Relaxed structures: ZrAlCSi

In ZrAlCSi, every Zr atom was replaced by V, Hf or Ta. Each began in the structure of ZrAlCSi, and the atoms and the lattice relaxed within its symmetry.

ZrAlCSi (R3m), unstable to distortion according to a learned potential, relaxed in PBE (VASP):
{"group": "R3m", "cell": {"a": 3.198, "c": 19.968}, "sites": [["Al", "3a", 0, 0, 0.5268], ["C", "3a", 0, 0, 0.2426], ["Si", "3a", 0, 0, 0.7532], ["Zr", "3a", 0, 0, 0.9773]]}

TaAlCSi (R3m), held on the lattice of ZrAlCSi, relaxed in PBE (VASP):
{"group": "R3m", "cell": {"a": 3.198, "c": 19.968}, "sites": [["Al", "3a", 0, 0, 0.5272], ["C", "3a", 0, 0, 0.2454], ["Si", "3a", 0, 0, 0.7486], ["Ta", "3a", 0, 0, 0.9789]]}
